Relaxed structures: Ag5Cu4

The amount of Cd in Ag5Cu4 was varied, by putting it in place of one Ag atom (next to 8 Ag and 4 Cu) in cells of 27 and 9 atoms. In each cell the atoms and the lattice relaxed.

Ag5Cu4 (P31m), relaxed in HSE06:
{"group": "P31m", "cell": {"a": 4.892, "c": 6.681}, "sites": [["Ag", "2b", "1/3", "2/3", 0.995], ["Ag", "3c", 0, 0.6684, 0.6378], ["Cu", "1a", 0, 0, 0.9946], ["Cu", "3c", 0, 0.3187, 0.3095]]}

Cd substituting for Ag (next to 8 Ag and 4 Cu) in Ag5Cu4 (P31m), 6.67% Cd, relaxed in r2SCAN:
27
Lattice="2.4139 -4.1833 6.6295 4.8619 0 -6.6419 2.4139 4.1833 6.6295" pbc="T T T"
Ag 5.651 -1.392 -2.423
Ag 3.245 0 -2.402
Ag 5.651 1.392 -2.423
Cu 4.853 0 -0.027
Cu 6.479 -2.865 2.039
Cu 4.108 -1.346 2.026
Cu 1.485 0 2.025
Cu 6.383 0 2.041
Cu 4.108 1.346 2.026
Cu 6.479 2.865 2.039
Ag 3.222 -2.803 4.227
Ag 5.651 -1.391 4.219
Cd 3.227 0 4.213
Ag 8.083 0 4.204
Ag 5.651 1.391 4.219
Ag 3.222 2.803 4.227
Ag 4.844 -2.79 6.604
Ag 2.414 -1.401 6.62
Ag 7.266 -1.392 6.579
Cu 4.85 0 6.632
Ag 2.414 1.401 6.62
Ag 7.266 1.392 6.579
Ag 4.844 2.79 6.604
Cu 4.079 -1.323 8.68
Cu 6.392 0 8.674
Cu 4.079 1.323 8.68
Cu 4.819 0 13.233

Cd substituting for Ag (next to 8 Ag and 4 Cu) in Ag5Cu4 (P31m), 6.67% Cd, relaxed in PBEsol:
27
Lattice="2.3895 -4.1405 6.5822 4.8124 0 -6.5944 2.3895 4.1405 6.5822" pbc="T T T"
Ag 5.594 -1.377 -2.4
Ag 3.213 0 -2.383
Ag 5.594 1.377 -2.4
Cu 4.803 0 -0.04
Cu 6.413 -2.825 2.028
Cu 4.055 -1.34 2.015
Cu 1.489 0 2.014
Cu 6.331 0 2.03
Cu 4.055 1.34 2.015
Cu 6.413 2.825 2.028
Ag 3.19 -2.774 4.199
Ag 5.594 -1.376 4.192
Cd 3.196 0 4.192
Ag 8.002 0 4.182
Ag 5.594 1.376 4.192
Ag 3.19 2.774 4.199
Ag 4.793 -2.76 6.549
Ag 7.192 -1.378 6.529
Ag 7.192 1.378 6.529
Ag 4.793 2.76 6.549
Ag 2.388 -1.387 6.565
Cu 4.802 0 6.575
Ag 2.388 1.387 6.565
Cu 4.028 -1.322 8.622
Cu 6.336 0 8.616
Cu 4.028 1.322 8.622
Cu 4.771 0 13.126

Cd substituting for Ag (next to 8 Ag and 4 Cu) in Ag5Cu4 (P31m), 6.67% Cd, relaxed in HSE06:
27
Lattice="2.4476 -4.2424 6.6928 4.9101 0 -6.6981 2.4476 4.2424 6.6928" pbc="T T T"
Ag 5.712 -1.411 -2.433
Ag 3.279 0 -2.42
Ag 5.712 1.411 -2.433
Cu 4.907 0 -0.041
Cu 6.555 -2.895 2.068
Cu 4.145 -1.375 2.053
Cu 1.522 0 2.05
Cu 6.467 0 2.071
Cu 4.145 1.375 2.053
Cu 6.555 2.895 2.068
Ag 3.262 -2.843 4.273
Ag 5.718 -1.411 4.267
Cd 3.268 0 4.262
Ag 8.178 0 4.256
Ag 5.718 1.411 4.267
Ag 3.262 2.843 4.273
Ag 7.355 -1.411 6.644
Ag 7.355 1.411 6.644
Ag 4.904 -2.83 6.661
Ag 2.448 -1.42 6.677
Cu 4.912 0 6.682
Ag 2.448 1.42 6.677
Ag 4.904 2.83 6.661
Cu 4.126 -1.354 8.768
Cu 6.48 0 8.765
Cu 4.126 1.354 8.768
Cu 4.889 0 13.343

Cd substituting for Ag (next to 8 Ag and 4 Cu) in Ag5Cu4 (P31m), 20% Cd, relaxed in r2SCAN:
9
Lattice="4.8461 0 -0.0121 -2.4231 4.1859 0.0061 -0.0166 0 6.7175" pbc="T T T"
Cu 0.002 0 0.009
Cu 1.515 0 2.059
Cu -0.764 1.343 2.066
Cu 1.659 2.843 2.06
Cd 3.227 0 4.272
Ag 0.795 1.39 4.274
Ag -1.628 2.796 4.28
Ag 2.404 1.397 6.69
Ag -0.019 2.789 6.696

Cd substituting for Ag (next to 8 Ag and 4 Cu) in Ag5Cu4 (P31m), 20% Cd, relaxed in PBEsol:
9
Lattice="4.8046 0 -0.01 -2.4023 4.1525 0.005 -0.0137 0 6.6522" pbc="T T T"
Cu 1.512 0 2.042
Cu -0.762 1.341 2.049
Cu 1.64 2.812 2.044
Cd 3.199 0 4.237
Ag 0.788 1.378 4.238
Ag 3.19 2.775 4.233
Cu -0.009 0 6.646
Ag 2.388 1.386 6.621
Ag -0.014 2.766 6.626

Cd substituting for Ag (next to 8 Ag and 4 Cu) in Ag5Cu4 (P31m), 20% Cd, relaxed in HSE06:
9
Lattice="4.8946 0 -0.0114 -2.4473 4.2306 0.0057 -0.0156 0 6.8081" pbc="T T T"
Cu 1.544 0 2.091
Cu -0.779 1.37 2.099
Cu 1.669 2.861 2.093
Cd 3.259 0 4.335
Ag 0.802 1.404 4.337
Ag -1.645 2.827 4.343
Cu -0.012 0 6.8
Ag 2.43 1.413 6.774
Ag -0.017 2.818 6.78
